Relaxed structures from a DFT study of Si on Nb's site in Nb2O5 (C2/c)

They can include metastable forms and reference structures, such as a clean host or a free molecule. Learned potentials proposed many of the starting structures, and made any amorphous part.

A periodic cell (Nb19O50Si, charge +1), relaxed in DD-RSH-CAM:
70
Lattice="6.3972 -7.3394 0.0298 -7.8231 -2.4465 5.3619 -4.9713 -7.3394 -5.4214" pbc="T T T"
Nb -3.495 -11.018 -4.065
Nb -0.622 -13.51 -4.043
O -5.28 -6.608 -3.849
Si -3.646 -5.978 -3.627
O -1.699 -15.02 -3.361
O -1.709 -10.105 -3.383
O 2.182 -11.953 -2.781
O -4.234 -9.531 -2.799
O -0.802 -7.588 -2.713
O -0.815 -12.454 -2.598
O -7.144 -10.074 -2.632
O -3.331 -6.936 -2.21
O -3.296 -11.925 -2.057
O 3.185 -9.461 -1.964
Nb -1.411 -6.072 -1.47
Nb -1.413 -11.003 -1.375
Nb -7.846 -8.597 -1.407
Nb -4.224 -8.523 -1.376
O 0.364 -5.49 -1.397
Nb -4.155 -13.432 -1.346
O -6.005 -12.968 -1.29
Nb 2.18 -10.957 -1.274
O 0.371 -10.372 -1.307
O -6.059 -8 -1.329
Nb 2.187 -6.093 -1.317
O -2.476 -14.411 -0.678
O -8.82 -11.893 -0.66
O -2.482 -9.467 -0.727
O -2.437 -4.578 -0.695
O 3.982 -7.005 -0.623
O -4.931 -10.081 -0.137
O 1.502 -7.573 -0.084
O -4.922 -5.141 -0.107
O -1.528 -7.124 -0.023
O 1.518 -2.494 0
O -4.941 -15.304 0.107
O -7.891 -14.436 0.064
O -1.526 -12.003 0.076
O -7.95 -9.615 0.068
O -1.433 -2.181 0.113
O -10.811 -9.319 0.404
O -3.974 -7.659 0.634
O -3.925 -2.771 0.643
O -3.965 -12.624 0.654
O 2.397 -5.155 0.653
Nb -8.347 -11.168 1.289
Nb -4.816 -11.007 1.341
O -0.335 -9.164 1.311
Nb -2.12 -8.559 1.268
O -6.774 -6.756 1.307
Nb -8.598 -6.202 1.31
Nb -4.966 -6.169 1.334
O -0.329 -4.287 1.316
Nb -2.138 -3.732 1.317
O -6.644 -11.74 1.43
Nb 1.481 -8.572 1.378
O -3.144 -10.117 1.957
O -9.69 -7.661 2.03
O -3.154 -5.219 2.02
O -5.602 -9.546 2.59
O 0.775 -7.127 2.636
O -5.661 -4.643 2.579
O -2.19 -7.583 2.739
O -8.609 -5.179 2.744
O -4.658 -7.013 3.349
O -4.646 -2.147 3.317
O -1.107 -10.379 3.92
Nb -2.885 -10.997 4.037
Nb -2.869 -6.104 4.019
Nb -5.719 -3.61 3.988

A periodic cell (Nb19O50Si, net moment 1 μB), relaxed in DD-RSH-CAM:
70
Lattice="6.3972 -7.3394 0.0298 -7.8231 -2.4465 5.3619 -4.9713 -7.3394 -5.4214" pbc="T T T"
Nb -0.529 -13.516 -4.085
Nb -3.504 -11.09 -4.015
O -5.134 -6.606 -4.016
Si -3.532 -5.929 -3.783
O -1.678 -15.024 -3.371
O -1.729 -10.087 -3.391
O 2.234 -11.979 -2.81
O -4.234 -9.512 -2.806
O -0.725 -12.498 -2.649
O -7.166 -10.069 -2.646
O -0.754 -7.586 -2.619
O -3.3 -6.914 -2.214
O -3.208 -11.898 -2.061
O 3.161 -9.459 -1.979
O -6.078 -12.844 -1.361
Nb -1.553 -11.063 -1.411
O 0.338 -10.428 -1.401
Nb -7.843 -8.555 -1.413
Nb -4.204 -8.479 -1.406
O -6.05 -7.967 -1.363
Nb -1.447 -6.054 -1.438
O 0.353 -5.471 -1.377
Nb 2.107 -10.955 -1.327
Nb 2.163 -6.072 -1.297
Nb -4.361 -13.654 -1.136
O -2.416 -14.393 -0.669
O -8.852 -11.902 -0.693
O -2.482 -9.455 -0.718
O -2.435 -4.574 -0.701
O 3.987 -7.015 -0.629
O -4.947 -10.027 -0.134
O 1.483 -7.563 -0.055
O -4.929 -5.149 -0.136
O -7.877 -14.435 0.039
O -1.535 -7.101 0.005
O 1.5 -2.596 0.001
O -4.925 -14.928 0.073
O -1.489 -12.001 0.097
O -7.965 -9.57 0.073
O -1.458 -2.182 0.113
O -3.935 -12.537 0.648
O -3.977 -7.647 0.629
O -3.96 -2.766 0.636
O -10.508 -9.864 0.714
O 2.425 -5.192 0.664
Nb -8.451 -11.077 1.315
Nb -4.88 -10.976 1.331
O -0.34 -9.156 1.33
Nb -2.119 -8.575 1.277
O -6.767 -6.761 1.315
Nb -8.559 -6.172 1.284
Nb -4.95 -6.155 1.319
O -0.357 -4.298 1.331
Nb -2.159 -3.709 1.302
O -6.712 -11.656 1.373
Nb 1.492 -8.55 1.411
O -9.663 -7.701 1.946
O -3.156 -10.106 1.973
O -3.19 -5.217 2.002
O -5.615 -9.531 2.608
O -5.681 -4.662 2.576
O -2.198 -7.571 2.734
O 0.765 -7.165 2.711
O -8.604 -5.191 2.753
O -4.678 -7.017 3.35
O -4.667 -2.172 3.379
Nb -2.9 -11.007 4.023
O -1.105 -10.399 3.988
Nb -2.904 -6.075 4.001
Nb -5.713 -3.676 4.026

A periodic cell (Nb19O50Si, charge -1), relaxed in DD-RSH-CAM:
70
Lattice="6.3972 -7.3394 0.0298 -7.8231 -2.4465 5.3619 -4.9713 -7.3394 -5.4214" pbc="T T T"
Nb -0.468 -13.546 -4.089
Nb -3.516 -11.103 -4.029
O -5.086 -6.682 -4.041
Si -3.409 -6.12 -3.862
O -1.661 -15.015 -3.406
O -1.75 -10.079 -3.392
O 2.271 -12.054 -2.847
O -4.247 -9.527 -2.792
O -0.693 -12.52 -2.668
O -7.145 -10.048 -2.656
O -0.74 -7.579 -2.577
O -3.252 -6.946 -2.207
O -3.185 -11.898 -2.071
O 3.133 -9.473 -2.032
Nb -1.554 -11.064 -1.423
Nb 2.115 -11.023 -1.406
O 0.348 -10.47 -1.438
Nb -7.824 -8.538 -1.428
Nb -4.211 -8.498 -1.391
O -6.026 -7.919 -1.398
Nb -1.447 -6.052 -1.411
O 0.358 -5.464 -1.371
O -6.073 -12.857 -1.337
Nb 2.161 -6.07 -1.285
Nb -4.361 -13.699 -1.116
O -2.411 -14.365 -0.667
O -8.853 -11.901 -0.706
O -2.458 -9.453 -0.715
O -2.449 -4.569 -0.707
O 3.993 -7.017 -0.642
O -4.936 -9.998 -0.12
O 1.484 -7.567 -0.073
O -4.924 -5.143 -0.123
O -4.895 -15.017 0.038
O -7.872 -14.453 0.044
O -7.855 -9.519 0.04
O -1.529 -7.082 0.028
O 1.478 -2.645 -0.023
O -1.493 -11.991 0.095
O -1.486 -2.191 0.066
O -3.97 -12.555 0.646
O 2.403 -5.199 0.649
O -3.968 -2.756 0.646
O -10.377 -9.971 0.731
O -3.974 -7.624 0.652
O -6.793 -11.569 1.295
Nb -8.668 -10.959 1.293
Nb -5.017 -11.01 1.325
O -0.343 -9.147 1.334
Nb -2.148 -8.596 1.304
O -6.765 -6.733 1.327
Nb -8.569 -6.168 1.272
Nb -4.952 -6.125 1.349
O -0.38 -4.297 1.322
Nb -2.174 -3.69 1.293
Nb 1.488 -8.561 1.399
O -9.618 -7.717 1.939
O -3.15 -10.098 1.987
O -3.179 -5.204 2.014
O -5.613 -9.531 2.609
O -5.658 -4.629 2.633
O -2.195 -7.568 2.747
O 0.778 -7.148 2.7
O -8.609 -5.179 2.741
O -4.671 -7.012 3.36
O -4.651 -2.142 3.372
Nb -2.91 -10.999 3.978
O -1.112 -10.383 4.009
Nb -2.902 -6.064 4.02
Nb -5.713 -3.62 4.092

A periodic cell (Nb19O50Si, atomic moments summing to 0.8 μB), relaxed in r2SCAN:
70
Lattice="6.3972 -7.3394 0.0298 -7.8231 -2.4465 5.3619 -4.9713 -7.3394 -5.4214" pbc="T T T"
Nb -0.498 -13.54 -4.072
Nb -3.531 -11.134 -4.02
O -5.083 -6.725 -4.024
Si -3.501 -5.993 -3.806
O -1.674 -15.051 -3.402
O -1.764 -10.12 -3.394
O 2.209 -11.997 -2.91
O -4.294 -9.514 -2.888
O -0.679 -12.523 -2.562
O -7.112 -10.086 -2.559
O -0.703 -7.6 -2.513
O -3.273 -6.892 -2.209
O -3.246 -11.908 -2.03
O 3.155 -9.419 -1.985
O -6.054 -12.703 -1.353
Nb -1.537 -11.065 -1.383
Nb 2.079 -10.952 -1.382
O 0.309 -10.297 -1.413
Nb -7.819 -8.533 -1.404
Nb -4.216 -8.474 -1.424
O -6.04 -7.817 -1.371
Nb -1.423 -6.036 -1.398
O 0.358 -5.321 -1.375
Nb 2.15 -6.055 -1.319
Nb -4.371 -13.651 -1.162
O -2.422 -14.332 -0.696
O -8.871 -11.847 -0.688
O -2.476 -9.425 -0.723
O 3.975 -6.974 -0.65
O -2.456 -4.532 -0.718
O -5.004 -10.037 -0.232
O 1.423 -7.591 -0.162
O -4.979 -5.17 -0.227
O 1.443 -2.629 -0.066
O -4.95 -15.013 0.018
O -7.823 -14.396 0.13
O -1.477 -7.066 0.115
O -1.443 -11.979 0.198
O -7.925 -9.522 0.157
O -1.41 -2.148 0.198
O -3.961 -7.681 0.646
O -3.958 -2.804 0.624
O -3.939 -12.574 0.669
O -10.462 -9.913 0.728
O 2.466 -5.254 0.69
Nb -8.481 -11.077 1.341
Nb -4.926 -10.989 1.301
O -0.335 -9.302 1.329
Nb -2.104 -8.591 1.315
O -6.766 -6.902 1.318
Nb -8.546 -6.191 1.308
Nb -4.972 -6.158 1.305
O -0.373 -4.448 1.319
Nb -2.152 -3.716 1.314
O -6.731 -11.773 1.366
Nb 1.472 -8.566 1.377
O -9.668 -7.744 1.918
O -3.166 -10.139 1.966
O -3.198 -5.24 1.997
O -5.677 -9.501 2.51
O -5.731 -4.63 2.508
O 0.718 -7.128 2.603
O -2.14 -7.582 2.837
O -8.558 -5.212 2.844
O -4.666 -6.969 3.364
O -4.649 -2.124 3.376
Nb -2.885 -10.994 4.03
O -1.112 -10.24 3.981
Nb -2.882 -6.04 4.03
Nb -5.739 -3.635 4.027
